Relaxed structures: Rh6Al2B

In Rh6Al2B, one Al atom in 8 was replaced by Cd, In or Sn. All runs used one cell of 36 atoms, in which the atoms and the lattice relaxed.

Rh6Al2B (Fm-3m), relaxed in PBEsol:
{"group": "Fm-3m", "cell": {"a": 7.775}, "sites": [["Al", "8c", 0.25, 0.25, 0.25], ["B", "4a", 0, 0, 0], ["Rh", "24e", 0, 0, 0.2583]]}

Rh6Al2B (Fm-3m), relaxed in r2SCAN+SOC:
{"group": "Fm-3m", "cell": {"a": 7.805}, "sites": [["Al", "8c", 0.25, 0.25, 0.25], ["B", "4a", 0, 0, 0], ["Rh", "24e", 0, 0, 0.258]]}

Rh6Al2B (Fm-3m), relaxed in HSE06:
{"group": "Fm-3m", "cell": {"a": 7.769}, "sites": [["Al", "8c", 0.25, 0.25, 0.25], ["B", "4a", 0, 0, 0], ["Rh", "24e", 0, 0, 0.2576]]}

Rh6Al2B (Fm-3m), relaxed in HISS:
{"group": "Fm-3m", "cell": {"a": 7.743}, "sites": [["Al", "8c", 0.25, 0.25, 0.25], ["B", "4a", 0, 0, 0], ["Rh", "24e", 0, 0, 0.2572]]}

Cd substituting for Al in Rh6Al2B (Fm-3m), 1 in 8, relaxed in r2SCAN:
{"group": "P-43m", "cell": {"a": 7.831}, "sites": [["Al", "1a", 0, 0, 0], ["Al", "3c", 0, 0.5, 0.5], ["Al", "3d", 0, 0, 0.5], ["B", "4e", 0.253, 0.253, 0.747], ["Cd", "1b", 0.5, 0.5, 0.5], ["Rh", "12i", 0.006, 0.2482, 0.2482], ["Rh", "12i", 0.2436, 0.2436, 0.4899]]}

Cd substituting for Al in Rh6Al2B (Fm-3m), 1 in 8, relaxed in PBEsol:
{"group": "P-43m", "cell": {"a": 7.799}, "sites": [["Al", "1a", 0, 0, 0], ["Al", "3c", 0, 0.5, 0.5], ["Al", "3d", 0, 0, 0.5], ["B", "4e", 0.2525, 0.2525, 0.7475], ["Cd", "1b", 0.5, 0.5, 0.5], ["Rh", "12i", 0.0065, 0.2484, 0.2484], ["Rh", "12i", 0.2443, 0.2443, 0.4898]]}

Cd substituting for Al in Rh6Al2B (Fm-3m), 1 in 8, relaxed in r2SCAN+SOC:
{"group": "P-43m", "cell": {"a": 7.831}, "sites": [["Al", "1a", 0, 0, 0], ["Al", "3c", 0, 0.5, 0.5], ["Al", "3d", 0, 0, 0.5], ["B", "4e", 0.2529, 0.2529, 0.7471], ["Cd", "1b", 0.5, 0.5, 0.5], ["Rh", "12i", 0.006, 0.2482, 0.2482], ["Rh", "12i", 0.2436, 0.2436, 0.4899]]}

Cd substituting for Al in Rh6Al2B (Fm-3m), 1 in 8, relaxed in HSE06:
{"group": "P-43m", "cell": {"a": 7.795}, "sites": [["Al", "1a", 0, 0, 0], ["Al", "3c", 0, 0.5, 0.5], ["Al", "3d", 0, 0, 0.5], ["B", "4e", 0.2528, 0.2528, 0.7472], ["Cd", "1b", 0.5, 0.5, 0.5], ["Rh", "12i", 0.0056, 0.2481, 0.2481], ["Rh", "12i", 0.2435, 0.2435, 0.4903]]}

In substituting for Al in Rh6Al2B (Fm-3m), 1 in 8, relaxed in r2SCAN:
{"group": "P-43m", "cell": {"a": 7.832}, "sites": [["Al", "1a", 0, 0, 0], ["Al", "3c", 0, 0.5, 0.5], ["Al", "3d", 0, 0, 0.5], ["B", "4e", 0.2512, 0.2512, 0.7488], ["In", "1b", 0.5, 0.5, 0.5], ["Rh", "12i", 0.007, 0.2483, 0.2483], ["Rh", "12i", 0.2449, 0.2449, 0.4911]]}

In substituting for Al in Rh6Al2B (Fm-3m), 1 in 8, relaxed in PBEsol:
{"group": "P-43m", "cell": {"a": 7.801}, "sites": [["Al", "1a", 0, 0, 0], ["Al", "3c", 0, 0.5, 0.5], ["Al", "3d", 0, 0, 0.5], ["B", "4e", 0.2511, 0.2511, 0.7489], ["In", "1b", 0.5, 0.5, 0.5], ["Rh", "12i", 0.0073, 0.2485, 0.2485], ["Rh", "12i", 0.2451, 0.2451, 0.4909]]}

In substituting for Al in Rh6Al2B (Fm-3m), 1 in 8, relaxed in r2SCAN+SOC:
{"group": "P-43m", "cell": {"a": 7.832}, "sites": [["Al", "1a", 0, 0, 0], ["Al", "3c", 0, 0.5, 0.5], ["Al", "3d", 0, 0, 0.5], ["B", "4e", 0.2512, 0.2512, 0.7488], ["In", "1b", 0.5, 0.5, 0.5], ["Rh", "12i", 0.0071, 0.2483, 0.2483], ["Rh", "12i", 0.2449, 0.2449, 0.4912]]}

In substituting for Al in Rh6Al2B (Fm-3m), 1 in 8, relaxed in HSE06:
{"group": "P-43m", "cell": {"a": 7.796}, "sites": [["Al", "1a", 0, 0, 0], ["Al", "3c", 0, 0.5, 0.5], ["Al", "3d", 0, 0, 0.5], ["B", "4e", 0.2509, 0.2509, 0.7491], ["In", "1b", 0.5, 0.5, 0.5], ["Rh", "12i", 0.0069, 0.2483, 0.2483], ["Rh", "12i", 0.245, 0.245, 0.4918]]}

Sn substituting for Al in Rh6Al2B (Fm-3m), 1 in 8, relaxed in r2SCAN:
{"group": "P-43m", "cell": {"a": 7.832}, "sites": [["Al", "1a", 0, 0, 0], ["Al", "3c", 0, 0.5, 0.5], ["Al", "3d", 0, 0, 0.5], ["B", "4e", 0.2496, 0.2496, 0.7504], ["Rh", "12i", 0.0078, 0.2487, 0.2487], ["Rh", "12i", 0.2462, 0.2462, 0.4922], ["Sn", "1b", 0.5, 0.5, 0.5]]}

Sn substituting for Al in Rh6Al2B (Fm-3m), 1 in 8, relaxed in PBEsol:
{"group": "P-43m", "cell": {"a": 7.801}, "sites": [["Al", "1a", 0, 0, 0], ["Al", "3c", 0, 0.5, 0.5], ["Al", "3d", 0, 0, 0.5], ["B", "4e", 0.2497, 0.2497, 0.7503], ["Rh", "12i", 0.0081, 0.2487, 0.2487], ["Rh", "12i", 0.2464, 0.2464, 0.4919], ["Sn", "1b", 0.5, 0.5, 0.5]]}

Sn substituting for Al in Rh6Al2B (Fm-3m), 1 in 8, relaxed in r2SCAN+SOC:
{"group": "P-43m", "cell": {"a": 7.832}, "sites": [["Al", "1a", 0, 0, 0], ["Al", "3c", 0, 0.5, 0.5], ["Al", "3d", 0, 0, 0.5], ["B", "4e", 0.2496, 0.2496, 0.7504], ["Rh", "12i", 0.0079, 0.2486, 0.2486], ["Rh", "12i", 0.2463, 0.2463, 0.4922], ["Sn", "1b", 0.5, 0.5, 0.5]]}

Sn substituting for Al in Rh6Al2B (Fm-3m), 1 in 8, relaxed in HSE06:
{"group": "P-43m", "cell": {"a": 7.795}, "sites": [["Al", "1a", 0, 0, 0], ["Al", "3c", 0, 0.5, 0.5], ["Al", "3d", 0, 0, 0.5], ["B", "4e", 0.2491, 0.2491, 0.7509], ["Rh", "12i", 0.0079, 0.2488, 0.2488], ["Rh", "12i", 0.2464, 0.2464, 0.4931], ["Sn", "1b", 0.5, 0.5, 0.5]]}

Sn substituting for Al in Rh6Al2B (Fm-3m), 1 in 8, relaxed in HISS:
{"group": "P-43m", "cell": {"a": 7.769}, "sites": [["Al", "1a", 0, 0, 0], ["Al", "3c", 0, 0.5, 0.5], ["Al", "3d", 0, 0, 0.5], ["B", "4e", 0.2487, 0.2487, 0.7513], ["Rh", "12i", 0.0079, 0.249, 0.249], ["Rh", "12i", 0.2467, 0.2467, 0.4938], ["Sn", "1b", 0.5, 0.5, 0.5]]}
